Relaxed structures: Pt2GeSi

In Pt2GeSi, one Ge atom in 8 was replaced by As or Sb. All runs used one cell of 32 atoms, in which the atoms and the lattice relaxed.

As substituting for Ge in Pt2GeSi (Pmc21), 1 in 8, relaxed in PBEsol:
32
Lattice="0 6.006 5.6693 0 -6.0062 5.6695 7.3429 -0.0001 5.6694" pbc="T T T"
Pt 0.003 0.411 2.806
Ge 1.836 0.957 4.65
Pt 3.685 -0.412 5.632
Pt 0.002 5.602 5.644
Pt 1.836 -2.714 5.689
Pt 1.836 3.307 5.696
Si 3.673 -3.989 6.701
Si 0 2.024 6.702
Si 3.671 2.024 6.702
As 1.836 -0.97 7.486
Ge 5.511 -0.96 7.473
Ge 1.836 5.046 7.479
Pt 3.668 -5.595 8.476
Pt 1.836 -3.305 8.547
Pt 5.497 -3.298 8.52
Pt 3.698 0.424 8.482
Pt 1.836 2.701 8.521
Pt 5.517 2.708 8.52
Si 7.338 -2.021 9.524
Si 3.677 3.985 9.524
Si 3.683 -2.033 9.562
Si 7.331 3.973 9.562
Ge 5.51 -5.045 10.303
Ge 1.836 0.962 10.303
Ge 5.504 0.962 10.303
Pt 3.67 -0.404 11.314
Pt 7.33 -0.412 11.301
Pt 5.503 -2.707 11.356
Pt 5.511 3.299 11.356
Si 7.341 -3.989 12.37
Ge 5.504 -0.961 13.143
Pt 7.316 0.424 14.151

Sb substituting for Ge in Pt2GeSi (Pmc21), 1 in 8, relaxed in PBEsol:
32
Lattice="0 6.0387 5.7031 0 -6.0284 5.6923 7.3723 0.0052 5.6977" pbc="T T T"
Pt 0.012 0.416 2.801
Ge 1.843 0.944 4.676
Pt 3.728 -0.412 5.613
Pt 1.843 -2.771 5.657
Pt 0.003 5.622 5.671
Pt 1.843 3.301 5.754
Si 0.01 -4.004 6.727
Si 3.676 -4.004 6.727
Si 3.707 2.049 6.744
Ge 5.533 -0.951 7.508
Sb 1.843 -0.937 7.516
Ge 1.843 5.078 7.509
Pt 3.675 -5.612 8.493
Pt 3.77 0.489 8.547
Pt 1.843 -3.34 8.621
Pt 5.495 -3.29 8.567
Pt 1.843 2.734 8.565
Pt 5.564 2.744 8.573
Si 7.357 -2.027 9.547
Si 3.702 4.007 9.552
Si 3.7 -2.071 9.659
Si 7.358 3.962 9.664
Ge 1.843 0.955 10.343
Ge 5.537 -5.037 10.365
Ge 5.522 0.997 10.37
Pt 7.331 -0.407 11.31
Pt 5.537 -2.706 11.423
Pt 3.683 -0.406 11.364
Pt 5.522 3.328 11.428
Si 7.351 2.054 12.442
Ge 5.526 -0.946 13.206
Pt 7.289 0.495 14.245
